Computed properties of ScPtPdZn (I-4m2)

The starting structure is a calculated one from the Open Quantum Materials Database.

VASP relaxed the cell in r2SCAN, with PBE PAW potentials (Sc_sv, Zn, Pd, Pt), a 450 eV cutoff, Gaussian smearing of 0.1 eV. A copy was also relaxed with PBEsol (VASP) and the machine-learned potential PET-OMAD-S.

Computing times, on virtual CPUs of a shared Intel Xeon server
Method | k-points | One run
r2SCAN (VASP) | 14×14×14 | not given
r2SCAN (GPAW) | 14×14×14 | 25 min on 8 CPUs
PBEsol (VASP) | 14×14×14 | not given
rMS-RPBEl (VASP) | 14×14×14 | not given
PET-OMAD-S | n/a | under 1 s on 1 CPU
PBEsol+DMFT (w2dynamics) | 10×10×10 | not given
One run is the wall time to compute the 4-atom cell from scratch, at fixed geometry with those k-points, plus any analysis of its bands, orbitals and charges, which differs between methods. DMFT's k-points and times are for primitive cells, which can have fewer atoms, and one run covers its bands and all the iterations of its loop.

The Fermi velocity is from interpolated bands, which at times puts it 10 to 20% too low. The density of states is a broadened average over interpolated bands, and can be 20% or more from the value at the Fermi level itself.

The crystal is tetragonal (I-4m2). Its primitive cell in extended XYZ format, in Å:
4
Lattice="-2.0667 2.0667 3.6735 2.0667 -2.0667 3.6735 2.0667 2.0667 -3.6735" pbc="T T T"
Sc 0 0 0
Zn 0 0 3.674
Pd 2.067 0 1.837
Pt 0 2.067 1.837

Property | r2SCAN | PBEsol | PET-OMAD-S
Formation energy (eV/atom) | −0.949 | −0.897 | −0.908
Volume per atom (Å³) | 15.69 | 15.32 | 15.31
Bulk modulus (GPa) | n/a | n/a | 150
Density of states at E_F (states/eV per atom) | 0.34 | 0.34 | n/a
Mean Fermi velocity (10⁵ m/s) | 6.3 | 6.3 | n/a

It has no band gap in r2SCAN. Dynamical mean-field theory (PBEsol+DMFT in w2dynamics; U = 5.1 eV and J = 0.7 eV on Pd d) describes the paramagnet at 600 K. Such results depend on U and J. The paramagnet is a Fermi liquid. It has a mass enhancement of 1.0 and no large unscreened d moment.

At 0 K, PET-OMAD-S finds no imaginary vibration in a supercell of 32 atoms.